Relaxed structures: In6AlP3As4

In In6AlP3As4, every P atom was replaced by N or Sb. Each began in the structure of In6AlP3As4, and the atoms and the lattice relaxed within its symmetry.

In6AlP3As4 (R3m), relaxed in mBEEF (VASP):
{"group": "R3m", "cell": {"a": 3.871, "c": 68.291}, "sites": [["Al", "3a", 0, 0, 0.0709], ["As", "3a", 0, 0, 0.0022], ["As", "3a", 0, 0, 0.14], ["As", "3a", 0, 0, 0.5723], ["As", "3a", 0, 0, 0.8561], ["In", "3a", 0, 0, 0.2146], ["In", "3a", 0, 0, 0.3609], ["In", "3a", 0, 0, 0.4976], ["In", "3a", 0, 0, 0.6438], ["In", "3a", 0, 0, 0.7808], ["In", "3a", 0, 0, 0.9312], ["P", "3a", 0, 0, 0.2873], ["P", "3a", 0, 0, 0.4238], ["P", "3a", 0, 0, 0.7185]]}

In6AlN3As4 (R3m), unstable to distortion according to a learned potential, relaxed in PBEsol (VASP):
{"group": "R3m", "cell": {"a": 3.533, "c": 67.461}, "sites": [["Al", "3a", 0, 0, 0.9313], ["As", "3a", 0, 0, 0.145], ["As", "3a", 0, 0, 0.4231], ["As", "3a", 0, 0, 0.8668], ["As", "3a", 0, 0, 0.9946], ["In", "3a", 0, 0, 0.0607], ["In", "3a", 0, 0, 0.2293], ["In", "3a", 0, 0, 0.3558], ["In", "3a", 0, 0, 0.5065], ["In", "3a", 0, 0, 0.6333], ["In", "3a", 0, 0, 0.7835], ["N", "3a", 0, 0, 0.2794], ["N", "3a", 0, 0, 0.5821], ["N", "3a", 0, 0, 0.7087]]}

In6AlN3As4 (R3m), unstable to distortion according to a learned potential, relaxed in mBEEF (VASP):
{"group": "R3m", "cell": {"a": 3.548, "c": 67.078}, "sites": [["Al", "3a", 0, 0, 0.0688], ["As", "3a", 0, 0, 0.0053], ["As", "3a", 0, 0, 0.1334], ["As", "3a", 0, 0, 0.5767], ["As", "3a", 0, 0, 0.855], ["In", "3a", 0, 0, 0.2166], ["In", "3a", 0, 0, 0.3664], ["In", "3a", 0, 0, 0.4935], ["In", "3a", 0, 0, 0.6443], ["In", "3a", 0, 0, 0.7712], ["In", "3a", 0, 0, 0.9389], ["N", "3a", 0, 0, 0.2911], ["N", "3a", 0, 0, 0.4182], ["N", "3a", 0, 0, 0.7205]]}

In6AlSb3As4 (R3m), relaxed in r2SCAN (VASP):
{"group": "R3m", "cell": {"a": 4.079, "c": 71.642}, "sites": [["Al", "3a", 0, 0, 0.9274], ["As", "3a", 0, 0, 0.1433], ["As", "3a", 0, 0, 0.4307], ["As", "3a", 0, 0, 0.8557], ["As", "3a", 0, 0, 0.9998], ["In", "3a", 0, 0, 0.0763], ["In", "3a", 0, 0, 0.2099], ["In", "3a", 0, 0, 0.3554], ["In", "3a", 0, 0, 0.4987], ["In", "3a", 0, 0, 0.6445], ["In", "3a", 0, 0, 0.7877], ["Sb", "3a", 0, 0, 0.2829], ["Sb", "3a", 0, 0, 0.5721], ["Sb", "3a", 0, 0, 0.7155]]}

In6AlSb3As4 (R3m), relaxed in PBEsol (VASP):
{"group": "R3m", "cell": {"a": 4.055, "c": 71.071}, "sites": [["Al", "3a", 0, 0, 0.0725], ["As", "3a", 0, 0, 0.0001], ["As", "3a", 0, 0, 0.1444], ["As", "3a", 0, 0, 0.5692], ["As", "3a", 0, 0, 0.8567], ["In", "3a", 0, 0, 0.2124], ["In", "3a", 0, 0, 0.3555], ["In", "3a", 0, 0, 0.5011], ["In", "3a", 0, 0, 0.6447], ["In", "3a", 0, 0, 0.7899], ["In", "3a", 0, 0, 0.9238], ["Sb", "3a", 0, 0, 0.2845], ["Sb", "3a", 0, 0, 0.4281], ["Sb", "3a", 0, 0, 0.7171]]}

In6AlSb3As4 (R3m), relaxed in mBEEF (VASP):
{"group": "R3m", "cell": {"a": 4.069, "c": 71.122}, "sites": [["Al", "3a", 0, 0, 0.0723], ["As", "3a", 0, 0, 0.0001], ["As", "3a", 0, 0, 0.1441], ["As", "3a", 0, 0, 0.5696], ["As", "3a", 0, 0, 0.8567], ["In", "3a", 0, 0, 0.2125], ["In", "3a", 0, 0, 0.3555], ["In", "3a", 0, 0, 0.5012], ["In", "3a", 0, 0, 0.6446], ["In", "3a", 0, 0, 0.7898], ["In", "3a", 0, 0, 0.9242], ["Sb", "3a", 0, 0, 0.2846], ["Sb", "3a", 0, 0, 0.4276], ["Sb", "3a", 0, 0, 0.7172]]}
